Nb6AlSb (F4132)

Nb6AlSb was built from Nb3Al (Pm-3n) by making a 2 + 2 superlattice of Al and Sb (111) planes.

r2SCAN: meta-GGA DFT (VASP), gave the structure
HSE06: hybrid DFT (VASP), at the r2SCAN geometry
PBEsol: plane-wave DFT (ABINIT), relaxed for itself
SevenNet-0: machine-learned potential, relaxed for itself

Computing times, on virtual CPUs of a shared Intel Xeon server
Method | k-points | One run
r2SCAN (VASP) | 5×5×5 | not given
r2SCAN (GPAW) | 5×5×5 | 40 min on 8 CPUs
PBEsol (ABINIT) | 5×5×5 | not given
OFR2 (VASP) | 5×5×5 | not given
HSE06 (VASP) | 6×6×6 | not given
SevenNet-0 | n/a | under 1 s on 1 CPU
One run is the wall time to compute the 16-atom cell from scratch, at fixed geometry with those k-points, plus any analysis of its bands, orbitals and charges, which differs between methods. HSE06 (VASP) takes its exact exchange from every second k-point along each axis.

HSE06 tends to make a metal's bands too wide and its moments too large, so a GGA is often nearer to measurement. The density of states is a broadened average over interpolated bands, and can be 20% or more from the value at the Fermi level itself.

The crystal is cubic (F4132). Its primitive cell in extended XYZ format, in Å:
16
Lattice="7.4032 0 0 -3.7016 6.4113 0 3.7016 -2.1371 6.0447" pbc="T T T"
Sb 0 0 0
Sb 0 4.274 1.511
Al 3.702 2.137 3.022
Al 7.403 0 4.533
Nb 0.962 1.582 2.326
Nb 4.591 3.761 5.23
Nb 2.812 0.597 0.756
Nb 6.442 2.609 3.778
Nb 5.48 2.137 0.756
Nb 1.923 4.274 3.778
Nb 5.552 0.042 2.326
Nb 1.851 2.095 5.23
Nb 2.812 3.677 0.756
Nb 2.74 -0.472 3.778
Nb 4.591 4.788 2.326
Nb 4.663 0.555 5.23

Property | r2SCAN | HSE06 | PBEsol | SevenNet-0
Formation energy (eV/atom) | −0.289 | n/a | −0.256 | −0.233
Volume per atom (Å³) | 17.93 | n/a | 17.53 | 18.26
Bulk modulus (GPa) | n/a | n/a | n/a | 181
Density of states within 0.4 eV of E_F (states/eV per atom) | 1.11 | 0.97 | 1.15 | n/a

It has no band gap in r2SCAN, and the states at the Fermi level are mainly Nb d. It has none in HSE06 either.

At 0 K, SevenNet-0 finds no imaginary vibration at the zone centre.